Relaxed structures: In2S3

Films of In2S3 were cut with (0001) or (10-11) faces. Each has the bulk's composition, and bare surfaces. The in-plane lattice was held at the bulk's, and all atoms relaxed.

The (0001) surface of In2S3 (R-3c), 8.9 Å film, relaxed in PBE (Quantum ESPRESSO):
15
Lattice="6.6664 0 0 -3.3332 5.7733 0 0 0 21.1447" pbc="T T F"
S 4.444 0 7.529
S 1.111 1.924 7.529
S -2.222 3.849 7.529
In 0 0 8.762
In 3.333 1.924 8.762
In 0 3.849 8.762
S 2.222 0 10.572
S -1.111 1.924 10.572
S 2.222 3.849 10.572
In 0 0 12.383
In 3.333 1.924 12.383
In 0 3.849 12.383
S 4.444 0 13.616
S 1.111 1.924 13.616
S -2.222 3.849 13.616

The (10-11) surface of In2S3 (R-3c), 8.2 Å film, relaxed in PBE (Quantum ESPRESSO):
15
Lattice="7.0959 -0.0005 0 -3.131 5.8854 0 0 0 20.6983" pbc="T T F"
S 5.64 0.521 7.349
S 2.231 2.483 7.349
S -1.177 4.445 7.349
In 0.811 0.584 8.5
In 4.497 2.546 8.501
In 1.089 4.508 8.501
S 3.919 0.686 10.349
S 0.51 2.648 10.349
S 4.197 4.609 10.349
In 2.053 1.246 12.197
In -1.356 3.207 12.198
In 2.331 5.169 12.197
S -0.315 1.128 13.349
S 3.372 3.09 13.349
S -0.037 5.052 13.349
